Relaxed structures: Cr3Fe3GeAs2

In Cr3Fe3GeAs2, one Fe atom in 9 was replaced by Mn or Au. All runs used one cell of 27 atoms, in which the atoms and the lattice relaxed.

Cr3Fe3GeAs2 (P31m), spin-polarized, relaxed in PBEsol:
{"group": "P31m", "cell": {"a": 5.894, "c": 3.675}, "sites": [["As", "2b", "1/3", "2/3", 0.5001], ["Cr", "3c", 0, 0.579, 0.0001], ["Fe", "3c", 0, 0.2461, 0.4999], ["Ge", "1a", 0, 0, 0.9999]]}

Cr3Fe3GeAs2 (P31m), spin-polarized, relaxed in HSE06 (doubtful):
{"group": "P31m", "cell": {"a": 6.401, "c": 3.801}, "sites": [["As", "2b", "1/3", "2/3", 0.4996], ["Cr", "3c", 0, 0.593, 0.0001], ["Fe", "3c", 0, 0.236, 0.5001], ["Ge", "1a", 0, 0, 0.0002]]}

Cr3Fe3GeAs2 (P31m), spin-polarized, relaxed in HSE12s (doubtful):
{"group": "P31m", "cell": {"a": 6.593, "c": 3.937}, "sites": [["As", "2b", "1/3", "2/3", 0.5002], ["Cr", "3c", 0, 0.5785, 0], ["Fe", "3c", 0, 0.2422, 0.4999], ["Ge", "1a", 0, 0, 0.9999]]}

Mn substituting for Fe in Cr3Fe3GeAs2 (P31m), 1 in 9, spin-polarized, relaxed in PBEsol (doubtful):
27
Lattice="5.903 0.0041 3.6791 -2.9479 5.106 3.6791 -2.955 -5.1101 3.6791" pbc="T T T"
Fe -0.732 -1.249 1.839
Fe 1.447 0.01 1.839
Mn -0.725 1.256 1.835
Cr -1.711 -2.966 3.675
Cr 1.249 -2.163 3.682
Cr -2.473 0.011 3.684
Ge 0.008 -0.015 3.685
Cr 3.424 -0.001 3.675
Cr 1.227 2.148 3.684
Cr -1.69 2.928 3.67
Ge -2.935 5.084 3.671
As -0.007 -3.402 5.527
As -2.949 -1.689 5.517
As 2.95 -1.695 5.527
Fe -0.728 -1.254 5.521
Fe 1.45 0.003 5.521
Fe -0.725 1.255 5.524
As -2.951 1.71 5.514
As 2.937 1.71 5.517
As -0.005 3.41 5.514
Cr 1.252 -2.169 7.366
Cr -2.481 0.015 7.359
Ge 0.006 -0.01 7.359
Cr 1.228 2.156 7.359
Fe -0.738 -1.249 9.195
Fe 1.451 0.015 9.195
Fe -0.726 1.257 9.196

Au substituting for Fe in Cr3Fe3GeAs2 (P31m), 1 in 9, spin-polarized, relaxed in PBEsol (doubtful):
27
Lattice="5.9669 -0.0408 3.6738 -3.0262 5.2415 3.6858 -2.9481 -5.1879 3.6738" pbc="T T T"
Fe -0.692 -1.325 1.817
Fe 1.493 -0.063 1.817
Au -0.767 1.328 1.792
Cr -1.614 -3.02 3.649
Cr 3.422 -0.112 3.649
Cr 1.328 -2.3 3.686
Ge 0.09 -0.156 3.707
Cr -2.467 0.004 3.674
Cr 1.23 2.139 3.674
Cr -1.766 3.059 3.703
Fe -0.732 1.267 5.427
As -2.97 1.758 5.492
As -0.038 3.451 5.492
Fe 2.263 -3.92 5.568
As 0.017 -3.481 5.568
As 3.006 -1.756 5.568
As -2.932 -1.527 5.55
Fe -0.7 -1.294 5.567
Fe 1.471 -0.04 5.567
As 2.788 1.776 5.55
Cr 1.189 -2.059 7.335
Cr -2.54 0.104 7.419
Ge -0.066 0.115 7.355
Cr 1.18 2.252 7.419
Fe -0.769 -1.24 9.132
Fe 1.458 0.046 9.132
Ge 0.044 -0.077 10.958

Au substituting for Fe in Cr3Fe3GeAs2 (P31m), 1 in 9, spin-polarized, relaxed in HSE06 (doubtful):
27
Lattice="6.5508 0.0275 3.6038 -3.2993 5.7146 3.6809 -3.2993 -5.6594 3.6038" pbc="T T T"
Fe -0.828 -1.424 1.821
Fe 1.647 0.005 1.821
Au -0.836 1.449 1.802
Cr 1.372 -2.376 3.507
Cr -1.916 -3.291 3.596
Cr 3.808 0.014 3.596
Ge 0.053 -0.092 3.659
Cr -2.797 0.05 3.671
Cr 1.355 2.447 3.671
Cr -1.919 3.323 3.661
Ge -3.237 5.606 3.66
As -0.027 -3.722 5.432
As 3.237 -1.838 5.432
Fe -0.905 -1.34 5.449
Fe 1.613 0.114 5.449
Fe -0.798 1.383 5.439
As -3.305 -1.753 5.454
As -3.292 1.915 5.47
As 3.171 1.986 5.454
As -0.012 3.809 5.47
Cr 1.3 -2.252 7.172
Ge -0.018 0.031 7.244
Cr -2.768 0.089 7.33
Cr 1.307 2.442 7.33
Fe -0.834 -1.324 9.065
Fe 1.564 0.06 9.065
Fe -0.832 1.441 9.066
